Monoclinic Na2In2S3Se from first principles

Na2In2S3Se was built from Ag2In2S3Se (C2) by replacing Ag by Na.

Method
We optimised the atoms and lattice with plane-wave HSE06 in our DFT code, keeping the symmetry. For comparison we relaxed it with r2SCAN (our DFT code) and r2SCAN+SOC (our DFT code).

Computing times, on virtual CPUs of a shared AMD EPYC server
Method | k-points | One run
HSE06 (our DFT code) | 3×3×3 | 80 s on 1 CPU
r2SCAN (our DFT code) | 5×5×5 | 93 s on 1 CPU
MS0 (VASP) | 5×5×5 | not given
r2SCAN+SOC (our DFT code) | 5×5×5 | 85 s on 2 CPUs
r2SCANh (VASP) | 3×3×3 | not given
One run is the wall time to compute the 8-atom cell from scratch, at fixed geometry with those k-points, plus any analysis of its bands, orbitals and charges, which differs between methods. Semilocal runs correct the energies, forces and stresses of HSE06 (our DFT code) for a coarse k-mesh, and a single run's time leaves them out.

The cell's proportions changed by 27% as it relaxed. The formation energy's elemental references include the S8 molecule. The HSE06 k-mesh is coarse, which can put its gap about 0.05 eV off.

Structure
data_Na2In2S3Se
_symmetry_space_group_name_H-M 'C2'
_symmetry_Int_Tables_number 5
_cell_length_a 12.356
_cell_length_b 6.437
_cell_length_c 6.504
_cell_angle_alpha 90
_cell_angle_beta 120.88
_cell_angle_gamma 90
loop_
_atom_site_label
_atom_site_fract_x
_atom_site_fract_y
_atom_site_fract_z
S1 0 0.2752 0.5
S2 0.2496 0.2344 0.2926
Se1 0 0.7066 0
Na1 0.3666 0.4997 0.1271
In1 0.1267 0.4837 0.3811

Stability
At 0 K, HSE06 finds no imaginary vibration at the zone centre.

Properties
Band gap (eV): HSE06 gives 2.89, r2SCAN gives 2.36, r2SCAN+SOC gives 2.35
Formation energy (eV/atom): HSE06 gives −0.987, r2SCAN gives −1.064, r2SCAN+SOC gives −1.065
Volume per atom (Å³): HSE06 gives 27.75, r2SCAN gives 27.40, r2SCAN+SOC gives 27.38
Harmonic-mean electron mass (m_e): r2SCAN gives 0.285, r2SCAN+SOC gives 0.285
Harmonic-mean hole mass (m_e): r2SCAN gives 0.68, r2SCAN+SOC gives 0.68

In HSE06 the gap is direct.

Experiment
A sample of this composition has been made, with a cell that fits R-3m (quoted by Hossain et al., 2020).